Relaxed structures: InP

Films of InP with (110) faces were cut to different thicknesses. Each has the bulk's composition, and bare surfaces. The in-plane lattice was held at the bulk's, and all atoms relaxed.

The (110) surface of InP (F-43m), 14.5 Å film, relaxed in PBEsol (VASP):
14
Lattice="5.879 0 0 0 4.1571 0 0 0 25.4521" pbc="T T F"
P 4.502 0 6.261
In 3.273 2.079 6.943
In 5.782 0 8.478
P 1.373 2.079 8.59
P 4.346 0 10.621
In 2.865 2.079 10.673
In 5.783 0 12.726
P 1.377 2.079 12.726
P 4.346 0 14.831
In 2.865 2.079 14.779
P 1.373 2.079 16.862
In 5.782 0 16.974
In 3.273 2.079 18.509
P 4.502 0 19.191

The (110) surface of InP (F-43m), 18.7 Å film, relaxed in PBEsol (VASP):
18
Lattice="5.879 0 0 0 4.1571 0 0 0 29.6028" pbc="T T F"
P 4.516 0 6.254
In 3.288 2.079 6.94
In 5.8 0 8.469
P 1.391 2.079 8.59
P 4.363 0 10.611
In 2.882 2.079 10.676
In 5.81 0 12.707
P 1.402 2.079 12.735
P 4.353 0 14.801
In 2.884 2.079 14.801
In 5.81 0 16.896
P 1.402 2.079 16.868
In 2.882 2.079 18.927
P 4.363 0 18.992
P 1.391 2.079 21.013
In 5.8 0 21.134
In 3.288 2.079 22.662
P 4.516 0 23.349
